Relaxed structures: InS

One point defect at a time was put into strained InS: In vacancy (site 1 of 2); In vacancy (site 2 of 2). The perfect cell has 32 atoms. Its lattice was held, and the atoms relaxed.

InS (P-6m2), under +3% of biaxial strain in the (0001) plane, relaxed in PBE+D3(BJ) (VASP):
{"group": "P-6m2", "cell": {"a": 3.987, "c": 15.717}, "sites": [["In", "2g", 0, 0, 0.0891], ["In", "2i", "2/3", "1/3", 0.4109], ["S", "2g", 0, 0, 0.3398], ["S", "2h", "1/3", "2/3", 0.1602]]}

A neutral In vacancy (site 1 of 2) in InS (P-6m2), under +3% of biaxial strain in the (0001) plane, 32-atom cell, spin-polarized, relaxed in PBE+D3(BJ) (VASP):
{"group": "P3m1", "cell": {"a": 7.974, "c": 15.717}, "sites": [["In", "1a", 0, 0, 0.3582], ["In", "1c", "2/3", "1/3", 0.0891], ["In", "1c", "2/3", "1/3", 0.9095], ["In", "3d", 0.015, 0.5075, 0.6091], ["In", "3d", 0.1673, 0.3345, 0.9056], ["In", "3d", 0.1675, 0.3351, 0.0845], ["In", "3d", 0.5074, 0.0149, 0.428], ["S", "1b", "1/3", "2/3", 0.1575], ["S", "1b", "1/3", "2/3", 0.8346], ["S", "1c", "2/3", "1/3", 0.3427], ["S", "1c", "2/3", "1/3", 0.6635], ["S", "3d", 0.1529, 0.3059, 0.6505], ["S", "3d", 0.1754, 0.3508, 0.3454], ["S", "3d", 0.3296, 0.1648, 0.1579], ["S", "3d", 0.3352, 0.1676, 0.8375]]}

A neutral In vacancy (site 2 of 2) in InS (P-6m2), under +3% of biaxial strain in the (0001) plane, 32-atom cell, spin-polarized, relaxed in PBE+D3(BJ) (VASP):
{"group": "P3m1", "cell": {"a": 7.974, "c": 15.717}, "sites": [["In", "1a", 0, 0, 0.1649], ["In", "1b", "1/3", "2/3", 0.4104], ["In", "1b", "1/3", "2/3", 0.5893], ["In", "3d", 0.0154, 0.5077, 0.8913], ["In", "3d", 0.3308, 0.1654, 0.5927], ["In", "3d", 0.3414, 0.1707, 0.4133], ["In", "3d", 0.5062, 0.0124, 0.0729], ["S", "1a", 0, 0, 0.3418], ["S", "1a", 0, 0, 0.6643], ["S", "1c", "2/3", "1/3", 0.1562], ["S", "1c", "2/3", "1/3", 0.8369], ["S", "3d", 0.0015, 0.5008, 0.6609], ["S", "3d", 0.1533, 0.3067, 0.8486], ["S", "3d", 0.1774, 0.3549, 0.1565], ["S", "3d", 0.5005, 0.0011, 0.339]]}
